Relaxed structures: Co4Pt6Ni2CuAu3

In Co4Pt6Ni2CuAu3, every Co atom was replaced by Rh or Ir. Each began in the structure of Co4Pt6Ni2CuAu3, and the atoms and the lattice relaxed within its symmetry.

Ir4Pt6Ni2CuAu3 (P1), held on the lattice of Co4Pt6Ni2CuAu3, relaxed in PBEsol:
16
Lattice="4.4024 1.3612 0.0043 0.0038 5.4326 0.0021 2.6559 -1.3527 9.1286" pbc="T T T"
Ni 4.403 2.708 0.018
Ni 4.412 5.444 0.03
Ir 1.909 2.701 1.044
Ir 1.896 5.449 1.052
Pt 3.893 1.37 2.182
Pt 3.936 4.058 2.156
Cu 1.523 1.361 3.337
Au 1.515 4.075 3.356
Pt 3.486 0.029 4.538
Pt 3.546 2.712 4.504
Au 5.548 4.069 5.734
Au 5.529 1.375 5.752
Pt 3.159 1.368 7
Pt 3.16 4.078 6.981
Ir 5.16 0 8.128
Ir 5.166 2.729 8.142
